Relaxed structures: Fe3Co

The amount of Mn in Fe3Co was varied, by putting it in place of one Co atom in cells of 32 and 16 atoms. In each cell the atoms and the lattice relaxed.

Fe3Co (P4/mmm), spin-polarized, relaxed in PBEsol (VASP):
{"group": "P4/mmm", "cell": {"a": 3.967, "c": 2.789}, "sites": [["Co", "1a", 0, 0, 0], ["Fe", "1c", 0.5, 0.5, 0], ["Fe", "2e", 0, 0.5, 0.5]]}

Mn substituting for Co in Fe3Co (P4/mmm), 12.5% Mn, spin-polarized, relaxed in PBEsol (VASP):
{"group": "I4/mmm", "cell": {"a": 7.915, "c": 11.171}, "sites": [["Co", "2b", 0, 0, 0.5], ["Co", "4c", 0, 0.5, 0], ["Co", "4d", 0, 0.5, 0.25], ["Co", "4e", 0, 0, 0.2505], ["Fe", "8f", 0.25, 0.25, 0.25], ["Fe", "8h", 0.2499, 0.2499, 0], ["Fe", "16n", 0, 0.2491, 0.1245], ["Fe", "16n", 0, 0.2501, 0.375], ["Mn", "2a", 0, 0, 0]]}

Mn substituting for Co in Fe3Co (P4/mmm), 25% Mn, spin-polarized, relaxed in PBEsol (VASP):
{"group": "I4/mmm", "cell": {"a": 5.588, "c": 11.178}, "sites": [["Co", "2b", 0, 0, 0.5], ["Co", "4e", 0, 0, 0.2511], ["Fe", "4c", 0, 0.5, 0], ["Fe", "4d", 0, 0.5, 0.25], ["Fe", "16m", 0.2494, 0.2494, 0.1247], ["Mn", "2a", 0, 0, 0]]}
